Relaxed structures: Sb2SSeTe

In Sb2SSeTe, a fraction x of the Sb atoms was replaced by Bi. Every composition used one cell of 10 atoms with 4 of these sites, and the atoms and the lattice relaxed.

Sb2SSeTe (Pm), relaxed in HSE06+D3 (VASP):
{"group": "Pm", "cell": {"a": 7.156, "b": 4.047, "c": 10.077, "beta": 101.59}, "sites": [["S", "1a", 0.0261, 0, 0.005], ["S", "1b", 0.2409, 0.5, 0.3132], ["Sb", "1a", 0.3503, 0, 0.1675], ["Sb", "1a", 0.6172, 0, 0.8104], ["Sb", "1b", 0.1235, 0.5, 0.8287], ["Sb", "1b", 0.895, 0.5, 0.1988], ["Se", "1b", 0.4847, 0.5, 0.9986], ["Se", "1b", 0.7355, 0.5, 0.6642], ["Te", "1a", 0.2431, 0, 0.6451], ["Te", "1a", 0.7836, 0, 0.3686]]}

Sb2SSeTe (Pm), relaxed in rev-vdW-DF2 (VASP):
{"group": "Pm", "cell": {"a": 7.08, "b": 4.1, "c": 9.916, "beta": 102.25}, "sites": [["S", "1a", 0.0041, 0, 0.0016], ["S", "1b", 0.2625, 0.5, 0.3303], ["Sb", "1a", 0.3751, 0, 0.1845], ["Sb", "1a", 0.6192, 0, 0.8176], ["Sb", "1b", 0.1063, 0.5, 0.8173], ["Sb", "1b", 0.9021, 0.5, 0.1881], ["Se", "1b", 0.498, 0.5, 0.0034], ["Se", "1b", 0.727, 0.5, 0.6547], ["Te", "1a", 0.2268, 0, 0.6327], ["Te", "1a", 0.7788, 0, 0.3698]]}

Sb2SSeTe (Pm), relaxed in r2SCAN+D3(BJ) (VASP):
{"group": "Pm", "cell": {"a": 7.044, "b": 4.069, "c": 10.033, "beta": 101.69}, "sites": [["S", "1a", 0.0106, 0, 0.0031], ["S", "1b", 0.2549, 0.5, 0.3208], ["Sb", "1a", 0.3683, 0, 0.1771], ["Sb", "1a", 0.6189, 0, 0.8182], ["Sb", "1b", 0.1104, 0.5, 0.8229], ["Sb", "1b", 0.8997, 0.5, 0.1887], ["Se", "1b", 0.495, 0.5, 0.0018], ["Se", "1b", 0.7327, 0.5, 0.6627], ["Te", "1a", 0.2331, 0, 0.641], ["Te", "1a", 0.7764, 0, 0.3637]]}

BiSb3S2Se2Te2 (Pm), relaxed in HSE06+D3 (VASP):
{"group": "Pm", "cell": {"a": 7.058, "b": 4.081, "c": 10.144, "beta": 101.62}, "sites": [["Bi", "1a", 0.6249, 0, 0.8245], ["S", "1a", 0.0063, 0, 0.0037], ["S", "1b", 0.2545, 0.5, 0.3173], ["Sb", "1a", 0.3715, 0, 0.1815], ["Sb", "1b", 0.1069, 0.5, 0.8187], ["Sb", "1b", 0.8985, 0.5, 0.1835], ["Se", "1b", 0.4968, 0.5, 0.0072], ["Se", "1b", 0.7437, 0.5, 0.6636], ["Te", "1a", 0.2236, 0, 0.6436], ["Te", "1a", 0.7732, 0, 0.3564]]}

BiSb3S2Se2Te2 (Pm), relaxed in rev-vdW-DF2 (VASP):
{"group": "Pm", "cell": {"a": 7.126, "b": 4.126, "c": 9.975, "beta": 102.04}, "sites": [["Bi", "1a", 0.622, 0, 0.8197], ["S", "1a", 0.0055, 0, 0.0024], ["S", "1b", 0.2599, 0.5, 0.33], ["Sb", "1a", 0.375, 0, 0.1885], ["Sb", "1b", 0.1056, 0.5, 0.8152], ["Sb", "1b", 0.9004, 0.5, 0.1857], ["Se", "1b", 0.4971, 0.5, 0.0079], ["Se", "1b", 0.7368, 0.5, 0.6524], ["Te", "1a", 0.2208, 0, 0.6321], ["Te", "1a", 0.7769, 0, 0.3661]]}

BiSb3S2Se2Te2 (Pm), relaxed in r2SCAN+D3(BJ) (VASP):
{"group": "Pm", "cell": {"a": 7.074, "b": 4.097, "c": 10.104, "beta": 101.43}, "sites": [["Bi", "1a", 0.6248, 0, 0.8238], ["S", "1a", 0.0055, 0, 0.0029], ["S", "1b", 0.2545, 0.5, 0.3211], ["Sb", "1a", 0.3724, 0, 0.1842], ["Sb", "1b", 0.1074, 0.5, 0.8175], ["Sb", "1b", 0.8978, 0.5, 0.1832], ["Se", "1b", 0.4971, 0.5, 0.0075], ["Se", "1b", 0.7435, 0.5, 0.6611], ["Te", "1a", 0.2252, 0, 0.6399], ["Te", "1a", 0.772, 0, 0.3587]]}

BiSbSSeTe (Pm), relaxed in HSE06+D3 (VASP):
{"group": "Pm", "cell": {"a": 7.125, "b": 4.118, "c": 10.171, "beta": 101.3}, "sites": [["Bi", "1a", 0.3694, 0, 0.1801], ["Bi", "1a", 0.6258, 0, 0.8198], ["S", "1a", 0.0049, 0, 0.0012], ["S", "1b", 0.2416, 0.5, 0.321], ["Sb", "1b", 0.11, 0.5, 0.8215], ["Sb", "1b", 0.8996, 0.5, 0.186], ["Se", "1b", 0.4951, 0.5, 0.0024], ["Se", "1b", 0.7473, 0.5, 0.6642], ["Te", "1a", 0.2265, 0, 0.6467], ["Te", "1a", 0.7797, 0, 0.3571]]}

BiSbSSeTe (Pm), relaxed in rev-vdW-DF2 (VASP):
{"group": "Pm", "cell": {"a": 7.184, "b": 4.159, "c": 10.004, "beta": 101.79}, "sites": [["Bi", "1a", 0.3741, 0, 0.1882], ["Bi", "1a", 0.6233, 0, 0.8161], ["S", "1a", 0.0029, 0, 0.0008], ["S", "1b", 0.2485, 0.5, 0.3329], ["Sb", "1b", 0.1078, 0.5, 0.8173], ["Sb", "1b", 0.9005, 0.5, 0.1865], ["Se", "1b", 0.497, 0.5, 0.0035], ["Se", "1b", 0.7403, 0.5, 0.6528], ["Te", "1a", 0.2227, 0, 0.6354], ["Te", "1a", 0.7828, 0, 0.3664]]}

BiSbSSeTe (Pm), relaxed in r2SCAN+D3(BJ) (VASP):
{"group": "Pm", "cell": {"a": 7.138, "b": 4.132, "c": 10.133, "beta": 101.15}, "sites": [["Bi", "1a", 0.3708, 0, 0.183], ["Bi", "1a", 0.6258, 0, 0.8192], ["S", "1a", 0.0039, 0, 0.001], ["S", "1b", 0.242, 0.5, 0.3245], ["Sb", "1b", 0.1101, 0.5, 0.8201], ["Sb", "1b", 0.899, 0.5, 0.1852], ["Se", "1b", 0.4957, 0.5, 0.0029], ["Se", "1b", 0.7467, 0.5, 0.6615], ["Te", "1a", 0.2276, 0, 0.6431], ["Te", "1a", 0.7784, 0, 0.3594]]}

Bi3SbS2Se2Te2 (Pm), relaxed in HSE06+D3 (VASP):
{"group": "Pm", "cell": {"a": 7.166, "b": 4.141, "c": 10.239, "beta": 101.71}, "sites": [["Bi", "1a", 0.3784, 0, 0.1876], ["Bi", "1a", 0.6272, 0, 0.8246], ["Bi", "1b", 0.895, 0.5, 0.1802], ["S", "1a", 0.9962, 0, 0.9975], ["S", "1b", 0.26, 0.5, 0.3234], ["Sb", "1b", 0.1032, 0.5, 0.8133], ["Se", "1b", 0.5007, 0.5, 0.0016], ["Se", "1b", 0.7457, 0.5, 0.6662], ["Te", "1a", 0.2215, 0, 0.6452], ["Te", "1a", 0.7722, 0, 0.3605]]}

Bi3SbS2Se2Te2 (Pm), relaxed in rev-vdW-DF2 (VASP):
{"group": "Pm", "cell": {"a": 7.22, "b": 4.181, "c": 10.053, "beta": 102.14}, "sites": [["Bi", "1a", 0.3784, 0, 0.1918], ["Bi", "1a", 0.6224, 0, 0.8181], ["Bi", "1b", 0.898, 0.5, 0.1844], ["S", "1a", 0.0007, 0, 0.997], ["S", "1b", 0.264, 0.5, 0.3359], ["Sb", "1b", 0.1034, 0.5, 0.8118], ["Se", "1b", 0.4977, 0.5, 0.0023], ["Se", "1b", 0.7379, 0.5, 0.6546], ["Te", "1a", 0.22, 0, 0.6339], ["Te", "1a", 0.7775, 0, 0.3702]]}

Bi3SbS2Se2Te2 (Pm), relaxed in r2SCAN+D3(BJ) (VASP):
{"group": "Pm", "cell": {"a": 7.176, "b": 4.155, "c": 10.187, "beta": 101.57}, "sites": [["Bi", "1a", 0.3772, 0, 0.1888], ["Bi", "1a", 0.6256, 0, 0.8226], ["Bi", "1b", 0.8951, 0.5, 0.1814], ["S", "1a", 0.9984, 0, 0.9971], ["S", "1b", 0.2597, 0.5, 0.3277], ["Sb", "1b", 0.1043, 0.5, 0.8129], ["Se", "1b", 0.4995, 0.5, 0.0021], ["Se", "1b", 0.7447, 0.5, 0.6633], ["Te", "1a", 0.2235, 0, 0.6412], ["Te", "1a", 0.7721, 0, 0.3631]]}

Bi2SSeTe (Pm), relaxed in HSE06+D3 (VASP):
{"group": "Pm", "cell": {"a": 7.206, "b": 4.168, "c": 10.243, "beta": 102.1}, "sites": [["Bi", "1a", 0.3771, 0, 0.1854], ["Bi", "1a", 0.619, 0, 0.8177], ["Bi", "1b", 0.1064, 0.5, 0.8179], ["Bi", "1b", 0.8992, 0.5, 0.1861], ["S", "1a", 0.0028, 0, 0.0013], ["S", "1b", 0.2612, 0.5, 0.3228], ["Se", "1b", 0.499, 0.5, 0.0032], ["Se", "1b", 0.7313, 0.5, 0.663], ["Te", "1a", 0.2274, 0, 0.6405], ["Te", "1a", 0.7766, 0, 0.3622]]}

Bi2SSeTe (Pm), relaxed in rev-vdW-DF2 (VASP):
{"group": "Pm", "cell": {"a": 7.266, "b": 4.205, "c": 10.068, "beta": 102.49}, "sites": [["Bi", "1a", 0.3787, 0, 0.1907], ["Bi", "1a", 0.618, 0, 0.8148], ["Bi", "1b", 0.1045, 0.5, 0.8128], ["Bi", "1b", 0.901, 0.5, 0.189], ["S", "1a", 0.0023, 0, 0.0007], ["S", "1b", 0.2659, 0.5, 0.3347], ["Se", "1b", 0.4991, 0.5, 0.0041], ["Se", "1b", 0.7258, 0.5, 0.652], ["Te", "1a", 0.225, 0, 0.6293], ["Te", "1a", 0.7797, 0, 0.3719]]}
